Relaxed structures: BaPdSiGe2

In BaPdSiGe2, one Ge atom in 10 was replaced by As, In or Sn. All runs used one cell of 25 atoms, in which the atoms and the lattice relaxed.

As substituting for Ge in BaPdSiGe2 (I4mm), 1 in 10, relaxed in r2SCAN:
25
Lattice="2.2768 -6.8205 5.0871 -2.2768 6.8205 5.0871 -6.8351 -2.2751 5.0871" pbc="T T T"
Ge -0.004 -2.261 2.503
Ge -2.278 0 2.503
Pd -0.016 -0.005 3.695
Ba -2.272 -2.27 5.105
Ba -2.284 2.269 5.105
Si 0.002 -4.553 6.163
Si -4.557 -4.548 6.169
Si -4.592 -0.014 6.213
Si -4.559 4.552 6.163
Ge -2.276 -4.561 7.59
Ge -4.586 -2.317 7.594
Ge 0.02 -2.321 7.592
Ge -6.878 -0.006 7.603
As -2.278 0 7.56
Ge -4.576 2.321 7.592
Pd -2.279 -2.282 8.733
Pd -2.278 2.281 8.733
Pd -2.263 -6.816 8.782
Pd -6.834 2.272 8.763
Ba -4.549 -0.001 10.142
Ba -0.008 0 10.142
Ba -4.557 -4.548 10.172
Si -6.799 -2.262 11.3
Ge -4.513 -2.27 12.69
Ge -6.805 0.041 12.681

As substituting for Ge in BaPdSiGe2 (I4mm), 1 in 10, relaxed in PBEsol:
25
Lattice="2.2539 -6.7531 5.0291 -2.2539 6.7531 5.0291 -6.7656 -2.2523 5.0291" pbc="T T T"
Ge -0.004 -2.243 2.475
Ge -2.255 0 2.475
Pd -0.015 -0.006 3.658
Ba -2.252 -2.251 5.052
Ba -2.259 2.25 5.052
Si -4.511 -4.503 6.082
Si 0.001 -4.507 6.074
Si -4.541 -0.01 6.119
Si -4.511 4.506 6.074
Ge -2.252 -4.511 7.504
Ge -4.536 -2.285 7.51
Ge 0.016 -2.285 7.506
Ge -6.8 -0.007 7.517
As -2.255 0 7.474
Ge -4.527 2.285 7.506
Pd -2.256 -2.25 8.642
Pd -2.254 2.249 8.642
Pd -2.241 -6.748 8.687
Pd -6.765 2.25 8.668
Ba -4.505 -0.002 10.045
Ba -0.005 0.001 10.045
Ba -4.511 -4.503 10.067
Si -6.735 -2.243 11.148
Ge -4.476 -2.246 12.546
Ge -6.739 0.032 12.539

In substituting for Ge in BaPdSiGe2 (I4mm), 1 in 10, relaxed in r2SCAN:
25
Lattice="2.2751 -6.8634 5.1494 -2.2751 6.8634 5.1494 -6.8166 -2.2849 5.1494" pbc="T T T"
Ge 0.009 -2.275 2.528
Ge -2.272 0.001 2.53
Ba -2.285 -2.302 5.103
Ba -2.26 2.303 5.103
Ba -6.804 -2.295 5.184
Si -4.611 0.016 6.192
Si -4.543 -4.573 6.264
Si -0.002 -4.572 6.282
Si -4.543 4.574 6.282
Ge -2.279 -4.586 7.677
Ge -4.52 -2.277 7.676
Ge -0.014 -2.268 7.679
Ge -6.782 0.013 7.675
In -2.272 0.001 7.714
Ge -4.531 2.27 7.679
Pd -2.291 -6.874 8.845
Pd -6.796 -2.273 8.845
Pd -6.818 2.29 8.865
Pd -2.275 -2.39 8.95
Pd -2.27 2.392 8.95
Ba -4.543 -4.573 10.289
Ba -4.558 0.012 10.333
Si -6.75 -2.3 11.341
Ge -4.579 -2.296 12.824
Ge -6.842 -0.006 12.825

In substituting for Ge in BaPdSiGe2 (I4mm), 1 in 10, relaxed in PBEsol:
25
Lattice="2.2501 -6.7982 5.0934 -2.2501 6.7982 5.0934 -6.744 -2.264 5.0934" pbc="T T T"
Ge 0.011 -2.247 2.5
Ge -2.248 0.001 2.504
Ba -6.734 -2.273 5.134
Ba -2.257 -2.278 5.064
Ba -2.24 2.279 5.064
Si -4.56 0.011 6.108
Si -4.495 -4.53 6.167
Si 0 -4.528 6.196
Si -4.496 4.53 6.196
Ge -2.258 -4.55 7.593
Ge -4.473 -2.262 7.591
Ge -0.014 -2.254 7.598
Ge -6.72 0.013 7.596
In -2.248 0.001 7.628
Ge -4.483 2.255 7.598
Pd -2.265 -6.811 8.755
Pd -6.725 -2.25 8.755
Pd -6.745 2.268 8.778
Pd -2.25 -2.373 8.853
Pd -2.246 2.374 8.853
Ba -4.495 -4.53 10.193
Ba -4.506 0.01 10.228
Si -6.681 -2.274 11.202
Ge -4.521 -2.276 12.689
Ge -6.768 -0.001 12.685

Sn substituting for Ge in BaPdSiGe2 (I4mm), 1 in 10, relaxed in r2SCAN:
25
Lattice="2.2797 -6.8648 5.1341 -2.2797 6.8648 5.1341 -6.8354 -2.287 5.1341" pbc="T T T"
Ge 0.006 -2.273 2.519
Ge -2.279 0 2.526
Ba -2.283 -2.305 5.098
Ba -2.274 2.306 5.098
Ba -6.817 -2.296 5.16
Si -4.556 -4.576 6.244
Si -4.621 0.009 6.188
Si 0.004 -4.573 6.261
Si -4.561 4.574 6.261
Ge -2.284 -4.591 7.653
Ge -4.548 -2.305 7.658
Ge 0.002 -2.292 7.656
Ge -6.826 0.008 7.657
Sn -2.279 0 7.679
Ge -4.559 2.293 7.656
Pd -2.289 -6.872 8.825
Pd -6.824 -2.279 8.825
Pd -6.836 2.289 8.84
Pd -2.28 -2.372 8.895
Pd -2.277 2.373 8.895
Ba -4.556 -4.576 10.263
Ba -4.576 0.01 10.294
Si -6.772 -2.295 11.322
Ge -4.567 -2.294 12.791
Ge -6.845 0.019 12.792

Sn substituting for Ge in BaPdSiGe2 (I4mm), 1 in 10, relaxed in PBEsol:
25
Lattice="2.2562 -6.8005 5.0755 -2.2562 6.8005 5.0755 -6.765 -2.2656 5.0755" pbc="T T T"
Ge 0.008 -2.248 2.489
Ge -2.255 0 2.498
Ba -6.749 -2.273 5.111
Ba -2.258 -2.282 5.054
Ba -2.252 2.283 5.054
Si -4.51 -4.533 6.146
Si -4.575 0.007 6.1
Si 0.003 -4.531 6.171
Si -4.513 4.532 6.171
Ge -2.262 -4.551 7.564
Ge -4.501 -2.286 7.57
Ge 0.001 -2.274 7.571
Ge -6.758 0.009 7.574
Sn -2.255 0 7.593
Ge -4.512 2.274 7.571
Pd -2.264 -6.809 8.729
Pd -6.755 -2.256 8.729
Pd -6.766 2.268 8.747
Pd -2.256 -2.355 8.797
Pd -2.254 2.356 8.797
Ba -4.51 -4.533 10.16
Ba -4.527 0.008 10.186
Si -6.7 -2.271 11.175
Ge -4.517 -2.274 12.649
Ge -6.774 0.021 12.645
